Relaxed structures: Cs2CaTe2

In Cs2CaTe2, a fraction x of the Te atoms was replaced by S. Every composition used one cell of 10 atoms with 4 of these sites, and the atoms and the lattice relaxed.

Cs2CaTe2 (Ibam), relaxed in HSE06 (our DFT code):
{"group": "Ibam", "cell": {"a": 8.523, "b": 15.372, "c": 7.772}, "sites": [["Ca", "4a", 0, 0, 0.25], ["Cs", "8j", 0.1523, 0.3529, 0.5], ["Te", "8j", 0.2029, 0.1047, 0.5]]}

Cs2CaTe2 (Ibam), relaxed in LDA (VASP):
{"group": "Ibam", "cell": {"a": 8.1, "b": 15.048, "c": 7.509}, "sites": [["Ca", "4a", 0, 0, 0.25], ["Cs", "8j", 0.1602, 0.3529, 0.5], ["Te", "8j", 0.2061, 0.1076, 0.5]]}

Cs2CaTe2 (Ibam), relaxed in r2SCAN+D3(BJ)-ATM (our DFT code):
{"group": "Ibam", "cell": {"a": 8.359, "b": 15.406, "c": 7.699}, "sites": [["Ca", "4a", 0, 0, 0.25], ["Cs", "8j", 0.1562, 0.3524, 0.5], ["Te", "8j", 0.2029, 0.1061, 0.5]]}

Cs2CaTe2 (Ibam), relaxed in OFR2 (VASP):
{"group": "Ibam", "cell": {"a": 8.32, "b": 15.195, "c": 7.627}, "sites": [["Ca", "4a", 0, 0, 0.25], ["Cs", "8j", 0.1554, 0.353, 0.5], ["Te", "8j", 0.2048, 0.1063, 0.5]]}

Cs2CaTe2 (Ibam), relaxed in HSE12 (our DFT code):
{"group": "Ibam", "cell": {"a": 8.522, "b": 15.35, "c": 7.766}, "sites": [["Ca", "4a", 0, 0, 0.25], ["Cs", "8j", 0.152, 0.3529, 0.5], ["Te", "8j", 0.203, 0.1047, 0.5]]}

Cs2CaTe2 (Ibam), relaxed in optB88-vdW (CP2K):
{"group": "Ibam", "cell": {"a": 8.371, "b": 15.458, "c": 7.731}, "sites": [["Ca", "4a", 0, 0, 0.25], ["Cs", "8j", 0.157, 0.353, 0.5], ["Te", "8j", 0.2021, 0.1066, 0.5]]}

Cs4Ca2Te3S (Cm), relaxed in PBEsol (our DFT code):
{"group": "Cm", "cell": {"a": 16.467, "b": 7.486, "c": 8.173, "beta": 116.27}, "sites": [["Ca", "4b", 0.0089, 0.2573, 0.998], ["Cs", "2a", 0.1388, 0.5, 0.5136], ["Cs", "2a", 0.1498, 0, 0.7926], ["Cs", "2a", 0.332, 0.5, 0.1715], ["Cs", "2a", 0.3636, 0, 0.5282], ["S", "2a", 0.0959, 0.5, 0.8946], ["Te", "2a", 0.1128, 0, 0.306], ["Te", "2a", 0.3939, 0, 0.1044], ["Te", "2a", 0.3953, 0.5, 0.6933]]}

Cs4Ca2Te3S (Cm), relaxed in HSE12 (our DFT code):
{"group": "Cm", "cell": {"a": 16.742, "b": 7.62, "c": 8.351, "beta": 116.77}, "sites": [["Ca", "4b", 0.0088, 0.2579, 0.998], ["Cs", "2a", 0.1394, 0.5, 0.5175], ["Cs", "2a", 0.1498, 0, 0.7899], ["Cs", "2a", 0.3323, 0.5, 0.1739], ["Cs", "2a", 0.3632, 0, 0.5239], ["S", "2a", 0.0944, 0.5, 0.8967], ["Te", "2a", 0.1117, 0, 0.303], ["Te", "2a", 0.395, 0, 0.1036], ["Te", "2a", 0.3968, 0.5, 0.6955]]}

Cs2CaTeS (Ima2), relaxed in PBEsol (our DFT code):
{"group": "Ima2", "cell": {"a": 7.398, "b": 7.978, "c": 14.337}, "sites": [["Ca", "4a", 0, 0, 0.2315], ["Cs", "4b", 0.25, 0.1126, 0.6096], ["Cs", "4b", 0.25, 0.6722, 0.4067], ["S", "4b", 0.25, 0.6902, 0.647], ["Te", "4b", 0.25, 0.2066, 0.3553]]}

Cs2CaTeS (Ima2), relaxed in r2SCAN (our DFT code):
{"group": "Ima2", "cell": {"a": 7.496, "b": 8.099, "c": 14.616}, "sites": [["Ca", "4a", 0, 0, 0.2321], ["Cs", "4b", 0.25, 0.1126, 0.6089], ["Cs", "4b", 0.25, 0.671, 0.4074], ["S", "4b", 0.25, 0.6863, 0.6475], ["Te", "4b", 0.25, 0.2056, 0.3542]]}

Cs2CaTeS (Ima2), relaxed in LDA (VASP):
{"group": "Ima2", "cell": {"a": 7.257, "b": 7.817, "c": 14.198}, "sites": [["Ca", "4a", 0, 0, 0.2314], ["Cs", "4b", 0.25, 0.1159, 0.6097], ["Cs", "4b", 0.25, 0.6741, 0.4068], ["S", "4b", 0.25, 0.6929, 0.6457], ["Te", "4b", 0.25, 0.2071, 0.3564]]}

Cs2CaTeS (Ima2), relaxed in r2SCAN+D3(BJ)-ATM (our DFT code):
{"group": "Ima2", "cell": {"a": 7.441, "b": 8.03, "c": 14.554}, "sites": [["Ca", "4a", 0, 0, 0.232], ["Cs", "4b", 0.25, 0.1139, 0.6088], ["Cs", "4b", 0.25, 0.6715, 0.4075], ["S", "4b", 0.25, 0.6876, 0.6468], ["Te", "4b", 0.25, 0.2063, 0.3549]]}

Cs2CaTeS (Ima2), relaxed in OFR2 (VASP):
{"group": "Ima2", "cell": {"a": 7.382, "b": 7.989, "c": 14.359}, "sites": [["Ca", "4a", 0, 0, 0.2319], ["Cs", "4b", 0.25, 0.1128, 0.6093], ["Cs", "4b", 0.25, 0.6713, 0.4068], ["S", "4b", 0.25, 0.6902, 0.6467], ["Te", "4b", 0.25, 0.2071, 0.3553]]}

Cs2CaTeS (Ima2), relaxed in HSE12 (our DFT code):
{"group": "Ima2", "cell": {"a": 7.526, "b": 8.148, "c": 14.496}, "sites": [["Ca", "4a", 0, 0, 0.2318], ["Cs", "4b", 0.25, 0.1086, 0.6093], ["Cs", "4b", 0.25, 0.6692, 0.4069], ["S", "4b", 0.25, 0.6864, 0.648], ["Te", "4b", 0.25, 0.2062, 0.354]]}

Cs2CaTeS (Ima2), relaxed in optB88-vdW (CP2K):
{"group": "Ima2", "cell": {"a": 7.463, "b": 8.055, "c": 14.603}, "sites": [["Ca", "4a", 0, 0, 0.2319], ["Cs", "4b", 0.25, 0.1157, 0.6093], ["Cs", "4b", 0.25, 0.6718, 0.4069], ["S", "4b", 0.25, 0.6876, 0.6465], ["Te", "4b", 0.25, 0.2051, 0.3553]]}

Cs4Ca2TeS3 (Cm), relaxed in PBEsol (our DFT code):
{"group": "Cm", "cell": {"a": 15.66, "b": 7.179, "c": 7.864, "beta": 117.1}, "sites": [["Ca", "4b", 0.0095, 0.2563, 0.019], ["Cs", "2a", 0.1271, 0.5, 0.5068], ["Cs", "2a", 0.1642, 0, 0.7903], ["Cs", "2a", 0.3442, 0.5, 0.1786], ["Cs", "2a", 0.3473, 0, 0.4866], ["S", "2a", 0.0999, 0, 0.2943], ["S", "2a", 0.1041, 0.5, 0.91], ["S", "2a", 0.405, 0, 0.1073], ["Te", "2a", 0.3892, 0.5, 0.6882]]}

Cs4Ca2TeS3 (Cm), relaxed in r2SCAN (our DFT code):
{"group": "Cm", "cell": {"a": 15.91, "b": 7.263, "c": 7.984, "beta": 116.76}, "sites": [["Ca", "4b", 0.0092, 0.2565, 0.0184], ["Cs", "2a", 0.1268, 0.5, 0.5061], ["Cs", "2a", 0.1656, 0, 0.7914], ["Cs", "2a", 0.3436, 0.5, 0.1797], ["Cs", "2a", 0.3468, 0, 0.4854], ["S", "2a", 0.0993, 0, 0.2893], ["S", "2a", 0.104, 0.5, 0.9126], ["S", "2a", 0.4059, 0, 0.107], ["Te", "2a", 0.3895, 0.5, 0.6918]]}

Cs4Ca2TeS3 (Cm), relaxed in HSE12 (our DFT code):
{"group": "Cm", "cell": {"a": 15.899, "b": 7.303, "c": 8.017, "beta": 117.42}, "sites": [["Ca", "4b", 0.0093, 0.2569, 0.0185], ["Cs", "2a", 0.1274, 0.5, 0.5102], ["Cs", "2a", 0.1647, 0, 0.7898], ["Cs", "2a", 0.3444, 0.5, 0.1806], ["Cs", "2a", 0.3463, 0, 0.4836], ["S", "2a", 0.0987, 0, 0.2892], ["S", "2a", 0.1033, 0.5, 0.9125], ["S", "2a", 0.4066, 0, 0.1073], ["Te", "2a", 0.39, 0.5, 0.6899]]}

Cs2CaS2 (Ibam), relaxed in HSE06 (our DFT code):
{"group": "Ibam", "cell": {"a": 7.778, "b": 13.781, "c": 7.157}, "sites": [["Ca", "4a", 0, 0, 0.25], ["Cs", "8j", 0.138, 0.3494, 0.5], ["S", "8j", 0.1946, 0.1002, 0.5]]}

Cs2CaS2 (Ibam), relaxed in r2SCAN+D3(BJ)-ATM (our DFT code):
{"group": "Ibam", "cell": {"a": 7.653, "b": 13.829, "c": 7.067}, "sites": [["Ca", "4a", 0, 0, 0.25], ["Cs", "8j", 0.1416, 0.3491, 0.5], ["S", "8j", 0.1951, 0.1015, 0.5]]}

Cs2CaS2 (Ibam), relaxed in OFR2 (VASP):
{"group": "Ibam", "cell": {"a": 7.633, "b": 13.636, "c": 7.013}, "sites": [["Ca", "4a", 0, 0, 0.25], ["Cs", "8j", 0.1398, 0.3496, 0.5], ["S", "8j", 0.1974, 0.1016, 0.5]]}

Cs2CaS2 (Ibam), relaxed in HSE12 (our DFT code):
{"group": "Ibam", "cell": {"a": 7.768, "b": 13.761, "c": 7.148}, "sites": [["Ca", "4a", 0, 0, 0.25], ["Cs", "8j", 0.1379, 0.3495, 0.5], ["S", "8j", 0.1948, 0.1002, 0.5]]}

Cs2CaS2 (Ibam), relaxed in optB88-vdW (CP2K):
{"group": "Ibam", "cell": {"a": 7.676, "b": 13.879, "c": 7.088}, "sites": [["Ca", "4a", 0, 0, 0.25], ["Cs", "8j", 0.1425, 0.3494, 0.5], ["S", "8j", 0.1946, 0.1017, 0.5]]}
